Relaxed structures: GeTa4C4Sn

In GeTa4C4Sn, every Ta atom was replaced by Ti or Hf. Each began in the structure of GeTa4C4Sn, and the atoms and the lattice relaxed within its symmetry.

GeTi4C4Sn (I-4), relaxed in PBEsol (VASP):
{"group": "I-4", "cell": {"a": 7.748, "c": 5.026}, "sites": [["C", "8g", 0.1025, 0.8007, 0.2701], ["Ge", "2d", 0, 0.5, 0.75], ["Sn", "2a", 0, 0, 0], ["Ti", "8g", 0.118, 0.2697, 0.4447]]}

GeHf4C4Sn (I-4), relaxed in PBEsol (VASP):
{"group": "I-4", "cell": {"a": 8.208, "c": 5.161}, "sites": [["C", "8g", 0.101, 0.8078, 0.258], ["Ge", "2d", 0, 0.5, 0.75], ["Hf", "8g", 0.1156, 0.2718, 0.4497], ["Sn", "2a", 0, 0, 0]]}

GeHf4C4Sn (I-4), held on the lattice of GeTa4C4Sn, relaxed in r2SCAN (VASP):
{"group": "I-4", "cell": {"a": 7.94, "c": 5.114}, "sites": [["C", "8g", 0.0991, 0.8088, 0.2559], ["Ge", "2d", 0, 0.5, 0.75], ["Hf", "8g", 0.1168, 0.2729, 0.4532], ["Sn", "2a", 0, 0, 0]]}

GeHf4C4Sn (I-4), held on the lattice of GeTa4C4Sn, relaxed in PBEsol (VASP):
{"group": "I-4", "cell": {"a": 7.898, "c": 5.093}, "sites": [["C", "8g", 0.1002, 0.8103, 0.2562], ["Ge", "2d", 0, 0.5, 0.75], ["Hf", "8g", 0.117, 0.2719, 0.4499], ["Sn", "2a", 0, 0, 0]]}
